Magnetic moments of LaCo2In7 (I4/mmm)

The starting structure is that of CePt2In7 (I4/mmm), with Pt replaced by Co, and Ce replaced by La.

Method
VASP relaxed the atoms and the lattice in PBE, with PBE PAW potentials (Co, In_d, La), a 520 eV cutoff, Gaussian smearing of 0.1 eV and 6×6×6 k-points along the computed cell's own vectors. The spins are collinear and spin–orbit coupling is left out, so no moment has an orbital part. An atom's moment is the part within a sphere round it, so the atoms' moments needn't add up to the cell's. In a test, a search of spin orders like the one below ended with antiparallel spins for three in four known antiferromagnets, and with parallel ones for seven in eight ferromagnets.

Computing times, on virtual CPUs of a shared server
Method | k-points | Work | Runs | Total CPU time
PBE (VASP) | 6×6×6 | 1 cell of 10 atoms, relaxed | 6 | 13 h
A total includes any relaxation, mostly from another method's geometry, and further runs for band edges, spin states, other properties or references, whose cells and meshes can differ.

The PBE formation energy is against the pure elements, each relaxed by the same method, and has no fitted corrections. In a test on known compounds, such values lay typically 0.05 eV per atom from measured enthalpies, and over 0.18 in one case of ten. It doesn't show whether the crystal is stable against other compounds.

Results
Property | Method and value
Net spin moment of the 10-atom cell | PBE gives 1.00 μB
Formation energy | PBE gives −0.147 eV/atom
Volume | PBE gives 23.01 Å³ per atom

In PBE the state given has parallel spins, and no gap or one of under 0.1 eV. Its spins started with sizes of 2.5 μB on Co. The crystal was first relaxed from a start with parallel spins, and two other patterns of signs were then tried at that geometry. The first state is the one given. The nearest other had antiparallel spins that cancel, and lay 6 meV per atom of Co above it. So small a difference leaves the true order open. The relaxation kept the symmetry of the atoms and their starting spins. Any distortions of under 0.02 Å were then averaged out.

Structure
The crystal is tetragonal (I4/mmm). Its 10-atom cell in fractional coordinates:
a, b, c = 4.577, 4.577, 11.449 Å; α, β, γ = 101.53°, 78.47°, 90°
Co 0.6747 0.3253 0.6505
Co 0.3253 0.6747 0.3495
In 0 0 0
In 0.75 0.75 0.5
In 0.25 0.25 0.5
In 0.8864 0.6136 0.2271
In 0.3864 0.1136 0.2271
In 0.1136 0.3864 0.7729
In 0.6136 0.8864 0.7729
La 0.5 0.5 0

Spin moments in μB, in the same order of atoms:
PBE: 0.46 0.46 0.00 0.00 0.00 0.00 0.00 0.00 0.00 0.01